Relaxed structures: W2S3Te

In a sheet of W2S3Te, one W atom in 12 (next to 5 S and 1 Te) was replaced by V, Nb or Ta. All runs used one cell of 36 atoms, in which the atoms and the in-plane lattice relaxed.

A sheet of W2S3Te, relaxed in r2SCAN:
36
Lattice="5.6297 9.8168 0 -11.2593 0 0 0 0 16.5597" pbc="T T F"
Te -10.028 1.636 6.543
Te -4.399 1.636 6.543
Te -4.399 4.908 6.543
Te 1.231 4.908 6.543
Te -4.399 8.181 6.543
Te 1.231 8.181 6.543
S -7.211 0 6.955
S -1.581 0 6.955
S -7.211 3.272 6.955
S -1.581 3.272 6.955
S -7.211 6.545 6.955
S -1.581 6.545 6.955
W -9.054 0 8.48
W -3.424 0 8.48
W -6.306 1.636 8.477
W -0.676 1.636 8.477
W -9.054 3.272 8.48
W -3.424 3.272 8.48
W -6.306 4.908 8.477
W -0.676 4.908 8.477
W -3.424 6.545 8.48
W 2.205 6.545 8.48
W -6.306 8.181 8.477
W -0.676 8.181 8.477
S -7.201 0 10.035
S -1.572 0 10.035
S -10.029 1.636 9.965
S -4.399 1.636 9.965
S -7.201 3.272 10.035
S -1.572 3.272 10.035
S -4.399 4.908 9.965
S 1.23 4.908 9.965
S -7.201 6.545 10.035
S -1.572 6.545 10.035
S -4.399 8.181 9.965
S 1.23 8.181 9.965

A sheet of W2S3Te, relaxed in PBEsol:
36
Lattice="5.5554 9.6972 0 -11.1108 0 0 0 0 16.5597" pbc="T T F"
Te -9.895 1.616 6.535
Te -4.339 1.616 6.535
Te -4.339 4.849 6.535
Te 1.216 4.849 6.535
Te -4.339 8.081 6.535
Te 1.216 8.081 6.535
S -7.117 0 6.944
S -1.561 0 6.944
S -7.117 3.232 6.944
S -1.561 3.232 6.944
S -7.117 6.465 6.944
S -1.561 6.465 6.944
W -8.938 0 8.484
W -3.383 0 8.484
W -6.22 1.616 8.476
W -0.665 1.616 8.476
W -8.938 3.232 8.484
W -3.383 3.232 8.484
W -6.22 4.849 8.476
W -0.665 4.849 8.476
W -3.383 6.465 8.484
W 2.173 6.465 8.484
W -6.22 8.081 8.476
W -0.665 8.081 8.476
S -7.106 0 10.039
S -1.55 0 10.039
S -9.897 1.616 9.978
S -4.342 1.616 9.978
S -7.106 3.232 10.039
S -1.55 3.232 10.039
S -4.342 4.849 9.978
S 1.214 4.849 9.978
S -7.106 6.465 10.039
S -1.55 6.465 10.039
S -4.342 8.081 9.978
S 1.214 8.081 9.978

A sheet of W2S3Te, relaxed in r2SCAN+rVV10:
36
Lattice="5.6048 9.7754 0 -11.2097 0 0 0 0 16.5597" pbc="T T F"
Te -9.984 1.629 6.54
Te -4.379 1.629 6.54
Te -4.379 4.888 6.54
Te 1.226 4.888 6.54
Te -4.379 8.146 6.54
Te 1.226 8.146 6.54
S -7.179 0 6.951
S -1.575 0 6.951
S -7.179 3.258 6.951
S -1.575 3.258 6.951
S -7.179 6.517 6.951
S -1.575 6.517 6.951
W -9.015 0 8.48
W -3.411 0 8.48
W -6.277 1.629 8.477
W -0.672 1.629 8.477
W -9.015 3.258 8.48
W -3.411 3.258 8.48
W -6.277 4.888 8.477
W -0.672 4.888 8.477
W -3.41 6.517 8.48
W 2.194 6.517 8.48
W -6.277 8.146 8.477
W -0.672 8.146 8.477
S -7.169 0 10.037
S -1.565 0 10.037
S -9.985 1.629 9.97
S -4.38 1.629 9.97
S -7.169 3.258 10.037
S -1.565 3.258 10.037
S -4.38 4.888 9.97
S 1.225 4.888 9.97
S -7.169 6.517 10.037
S -1.565 6.517 10.037
S -4.38 8.146 9.97
S 1.225 8.146 9.97

V substituting for W (next to 5 S and 1 Te) in a sheet of W2S3Te, 1 in 12, spin-polarized, relaxed in r2SCAN:
36
Lattice="5.6462 9.8427 0 -11.2925 0 0 0 0 16.5597" pbc="T T F"
Te -10.036 1.64 6.547
Te 1.236 4.93 6.543
Te -4.41 8.194 6.543
Te -4.435 1.64 6.581
Te -4.423 4.909 6.551
Te 1.223 8.215 6.551
S -7.223 0.011 7
S -1.572 0.002 6.953
S -7.223 3.27 7
S -1.572 3.279 6.953
S -7.241 6.571 6.958
S -1.595 6.552 6.958
V -6.344 1.64 8.49
W -0.662 1.64 8.473
W -9.084 3.295 8.485
W -3.409 3.283 8.481
W -6.34 4.937 8.485
W -0.676 4.922 8.475
W -3.442 6.549 8.48
W 2.205 6.575 8.48
W -6.323 8.202 8.475
W -0.694 8.186 8.485
W -3.438 9.828 8.485
W 2.237 9.841 8.481
S -4.423 1.64 9.894
S -7.224 0.005 10.002
S -1.557 0.003 10.029
S -10.047 1.64 9.959
S -7.224 3.276 10.002
S -1.557 3.278 10.029
S -4.42 4.908 9.958
S 1.229 4.935 9.959
S -1.587 6.547 10.033
S -7.233 6.577 10.033
S -4.417 8.189 9.959
S 1.227 8.215 9.958

V substituting for W (next to 5 S and 1 Te) in a sheet of W2S3Te, 1 in 12, spin-polarized, relaxed in PBEsol:
36
Lattice="5.5638 9.7095 0 -11.1277 0 0 0 0 16.5597" pbc="T T F"
Te -9.897 1.618 6.537
Te -4.353 4.849 6.539
Te 1.221 4.858 6.537
Te -4.343 8.088 6.537
Te 1.21 8.097 6.539
Te -4.387 1.618 6.575
S -1.557 0 6.942
S -1.557 3.237 6.942
S -7.132 6.477 6.945
S -1.569 6.469 6.945
S -7.109 0.027 6.982
S -7.109 3.21 6.982
V -6.251 1.618 8.481
W -0.66 1.618 8.473
W -8.95 3.24 8.486
W -3.371 3.241 8.484
W -6.238 4.865 8.481
W -0.665 4.858 8.475
W -3.391 6.466 8.485
W 2.173 6.48 8.485
W -6.229 8.088 8.475
W -0.674 8.081 8.481
W -3.386 9.706 8.486
W 2.193 9.705 8.484
S -4.381 1.618 9.916
S -7.104 0.024 10.003
S -1.542 0.001 10.036
S -9.908 1.618 9.975
S -7.104 3.213 10.003
S -1.542 3.236 10.036
S -4.353 4.847 9.975
S 1.215 4.859 9.975
S -7.123 6.479 10.041
S -1.559 6.467 10.041
S -4.349 8.087 9.975
S 1.211 8.099 9.975

V substituting for W (next to 5 S and 1 Te) in a sheet of W2S3Te, 1 in 12, spin-polarized, relaxed in r2SCAN+rVV10:
36
Lattice="5.6213 9.8009 0 -11.2427 0 0 0 0 16.5597" pbc="T T F"
Te -9.992 1.633 6.544
Te -4.403 4.889 6.548
Te 1.231 4.908 6.54
Te -4.39 8.16 6.54
Te 1.218 8.179 6.548
Te -4.417 1.633 6.579
S -1.566 0.002 6.948
S -1.566 3.265 6.948
S -7.19 0.012 6.996
S -7.19 3.254 6.996
S -7.209 6.543 6.953
S -1.587 6.525 6.953
V -6.315 1.633 8.49
W -0.659 1.633 8.472
W -9.046 3.28 8.485
W -3.396 3.27 8.481
W -6.31 4.917 8.484
W -0.672 4.901 8.474
W -3.428 6.522 8.48
W 2.194 6.546 8.48
W -6.293 8.167 8.474
W -0.689 8.151 8.484
W -3.425 9.787 8.485
W 2.226 9.798 8.481
S -4.406 1.633 9.899
S -7.191 0.006 10.003
S -1.55 0.003 10.031
S -10.004 1.633 9.965
S -7.191 3.261 10.003
S -1.55 3.264 10.031
S -4.4 4.888 9.964
S 1.224 4.913 9.965
S -7.2 6.548 10.036
S -1.579 6.519 10.036
S -4.398 8.155 9.965
S 1.222 8.18 9.964

Nb substituting for W (next to 5 S and 1 Te) in a sheet of W2S3Te, 1 in 12, relaxed in r2SCAN:
36
Lattice="5.6723 9.8833 0 -11.3445 0 0 0 0 16.5597" pbc="T T F"
Te -4.39 1.647 6.538
Te 1.232 4.954 6.548
Te -4.44 8.224 6.548
Te -10.085 1.647 6.554
Te -4.443 4.931 6.559
Te 1.229 8.247 6.559
S -7.282 3.338 6.965
S -1.576 3.298 6.963
S -7.277 6.602 6.959
S -1.605 6.576 6.959
S -1.609 9.839 6.965
S 4.096 9.88 6.963
W -3.419 0 8.483
Nb -6.356 1.647 8.502
W -0.667 1.647 8.475
W -9.13 3.317 8.483
W -3.419 3.295 8.483
W -0.684 4.947 8.477
W -6.374 4.971 8.485
W -3.456 6.577 8.478
W 2.216 6.601 8.478
W -6.356 8.231 8.477
W -0.702 8.206 8.485
W -3.457 9.861 8.483
S -10.094 1.647 9.94
S -4.439 4.934 9.942
S 1.228 4.96 9.949
S -4.444 8.218 9.949
S 1.233 8.244 9.942
S -1.56 -0.001 10.022
S -4.369 1.647 9.955
S -7.287 3.349 10.039
S -1.56 3.295 10.022
S -7.27 6.61 10.031
S -1.598 6.568 10.031
S -1.615 9.828 10.039

Nb substituting for W (next to 5 S and 1 Te) in a sheet of W2S3Te, 1 in 12, relaxed in PBEsol:
36
Lattice="5.5878 9.75 0 -11.1756 0 0 0 0 16.5597" pbc="T T F"
Te -9.939 1.625 6.544
Te -4.332 1.625 6.523
Te 1.217 4.885 6.542
Te -4.371 8.115 6.542
Te -4.373 4.866 6.55
Te 1.215 8.134 6.55
S -7.17 3.289 6.941
S -1.557 3.254 6.947
S -7.167 6.508 6.948
S -1.579 6.492 6.948
S -1.583 9.711 6.941
S 4.031 9.746 6.947
W -3.377 0.003 8.482
Nb -6.258 1.625 8.487
W -0.663 1.625 8.472
W -3.377 3.247 8.482
W -8.995 3.265 8.482
W -6.273 4.896 8.482
W -0.671 4.879 8.477
W -3.407 6.491 8.483
W 2.181 6.509 8.483
W -6.259 8.121 8.477
W -0.685 8.104 8.482
W -3.407 9.735 8.482
S -1.542 0 10.032
S -9.95 1.625 9.958
S -4.318 1.625 9.98
S -7.172 3.295 10.048
S -1.542 3.25 10.032
S -4.37 4.865 9.962
S 1.214 4.885 9.967
S -7.159 6.514 10.038
S -1.571 6.486 10.038
S -4.374 8.115 9.967
S 1.218 8.135 9.962
S -1.584 9.705 10.048

Nb substituting for W (next to 5 S and 1 Te) in a sheet of W2S3Te, 1 in 12, relaxed in r2SCAN+rVV10:
36
Lattice="5.6445 9.8371 0 -11.2889 0 0 0 0 16.5597" pbc="T T F"
Te -4.37 1.64 6.532
Te 1.226 4.93 6.548
Te -4.418 8.186 6.548
Te -10.038 1.64 6.551
Te -4.42 4.909 6.557
Te 1.224 8.207 6.557
S -7.244 3.323 6.955
S -1.569 3.284 6.957
S -1.597 6.546 6.953
S -7.242 6.57 6.953
S -1.6 9.793 6.955
S 4.075 9.832 6.957
W -3.404 0 8.481
Nb -6.326 1.64 8.495
W -0.667 1.64 8.474
W -9.084 3.297 8.481
W -3.404 3.279 8.481
W -6.34 4.948 8.483
W -0.68 4.926 8.478
W -3.44 6.548 8.479
W 2.204 6.568 8.479
W -6.325 8.19 8.478
W -0.696 8.168 8.483
W -3.439 9.819 8.481
S -10.048 1.64 9.947
S -4.353 1.64 9.964
S -7.247 3.331 10.043
S -1.554 3.281 10.026
S -4.417 4.91 9.95
S 1.224 4.932 9.956
S -1.59 6.54 10.036
S -7.235 6.576 10.036
S -4.42 8.184 9.956
S 1.228 8.206 9.95
S -1.603 9.785 10.043
S 4.09 9.835 10.026

Ta substituting for W (next to 5 S and 1 Te) in a sheet of W2S3Te, 1 in 12, relaxed in r2SCAN:
36
Lattice="5.6699 9.8772 0 -11.3398 0 0 0 0 16.5597" pbc="T T F"
Te -4.389 1.646 6.538
Te 1.232 4.948 6.549
Te -4.438 8.221 6.549
Te -10.087 1.646 6.551
Te -4.44 4.932 6.556
Te 1.229 8.238 6.556
S -7.274 3.327 6.967
S -1.577 3.298 6.963
S -7.272 6.596 6.958
S -1.602 6.574 6.958
S -1.604 9.843 6.967
S 4.093 9.872 6.963
Ta -6.355 1.646 8.504
W -0.67 1.646 8.475
W -9.129 3.308 8.482
W -3.42 3.298 8.481
W -0.684 4.945 8.478
W -6.367 4.968 8.484
W -3.453 6.576 8.478
W 2.217 6.594 8.478
W -6.354 8.224 8.478
W -0.697 8.201 8.484
W -3.459 9.861 8.482
W 2.25 9.872 8.481
S -10.096 1.646 9.943
S -4.436 4.934 9.945
S 1.23 4.953 9.95
S -4.44 8.217 9.95
S 1.234 8.235 9.945
S -4.379 1.646 9.951
S -7.278 3.336 10.038
S -1.564 3.294 10.022
S -7.265 6.602 10.032
S -1.595 6.567 10.032
S -1.608 9.833 10.038
S 4.106 9.875 10.022

Ta substituting for W (next to 5 S and 1 Te) in a sheet of W2S3Te, 1 in 12, relaxed in r2SCAN+rVV10:
36
Lattice="5.644 9.8341 0 -11.2881 0 0 0 0 16.5597" pbc="T T F"
Te -10.041 1.639 6.549
Te -4.369 1.639 6.535
Te 1.227 4.926 6.548
Te -4.417 8.186 6.548
Te -4.42 4.911 6.554
Te 1.224 8.201 6.554
S -7.24 3.312 6.96
S -1.571 3.285 6.958
S -1.596 6.546 6.952
S -7.24 6.566 6.952
S -1.596 9.8 6.96
S 4.073 9.828 6.958
Ta -6.326 1.639 8.5
W -0.668 1.639 8.474
W -9.087 3.292 8.481
W -3.405 3.283 8.48
W -6.336 4.948 8.482
W -0.68 4.926 8.478
W -3.438 6.548 8.479
W 2.206 6.564 8.479
W -6.324 8.186 8.478
W -0.692 8.164 8.482
W -3.443 9.82 8.481
W 2.239 9.829 8.48
S -10.051 1.639 9.949
S -4.361 1.639 9.958
S -7.242 3.321 10.04
S -1.557 3.281 10.025
S -4.416 4.913 9.952
S 1.225 4.929 9.956
S -1.588 6.54 10.037
S -7.232 6.572 10.037
S -4.419 8.183 9.956
S 1.228 8.199 9.952
S -1.598 9.791 10.04
S 4.087 9.831 10.025
